Relaxed structures: Ba2SrTi3O9

The amount of N in Ba2SrTi3O9 was varied, by putting it in place of one O atom (site 1 of 9) in cells of 30 and 15 atoms. In each cell the atoms and the lattice relaxed.

N substituting for O (site 1 of 9) in Ba2SrTi3O9 (Pm), 5.56% N, spin-polarized, relaxed in PBE (Quantum ESPRESSO):
30
Lattice="-3.9882 -3.9445 0.0014 3.9882 -3.9445 -0.0014 -0.0558 -3.9445 12.7013" pbc="T T T"
O -2.018 -5.917 0.194
O 1.985 -5.917 0.191
Ti -1.972 -5.917 2
Ti 2.027 -5.917 1.997
O -0.062 -5.917 2.219
O -2.048 -3.943 2.225
O 1.94 -3.946 2.224
O -0.058 -1.972 2.21
Ba -0.016 -7.882 4.201
Ba -0.016 -3.952 4.201
O -2.068 -5.917 4.469
O 1.985 -5.917 4.473
Ti -1.976 -5.917 6.294
Ti 1.998 -5.917 6.299
O -0.079 -5.917 6.436
O -2.071 -7.887 6.525
O 1.917 -7.891 6.523
O -0.088 -9.861 6.58
Sr -0.04 -7.896 8.279
Sr -0.04 -3.937 8.279
O -1.921 -5.917 8.521
O 1.784 -5.917 8.518
Ti -1.997 -5.917 10.319
Ti 1.883 -5.917 10.317
N -0.065 -9.861 10.508
O -2.059 -7.89 10.547
O 1.929 -7.888 10.546
O -0.066 -5.917 10.661
Ba -0.054 -7.898 12.636
Ba -0.054 -3.936 12.636

N substituting for O (site 1 of 9) in Ba2SrTi3O9 (Pm), 11.1% N, spin-polarized, relaxed in PBE (Quantum ESPRESSO):
15
Lattice="0 -3.9221 0 -3.9715 0 -0.0028 0.0419 0 -13.0803" pbc="T T T"
O -1.959 -1.961 -12.785
Ti -1.942 -1.961 -10.994
O 0.003 -1.961 -10.752
O -1.982 0 -10.736
Ba 0.02 0 -8.771
O -1.977 -1.961 -8.437
Ti -1.954 -1.961 -6.623
O -0.015 -1.961 -6.389
O -1.999 0 -6.371
Sr 0.003 0 -4.651
O -1.995 -1.961 -4.348
Ti -1.993 -1.961 -2.546
N -0.008 -1.961 -2.166
O -1.995 0 -2.237
Ba -0.006 0 -0.046
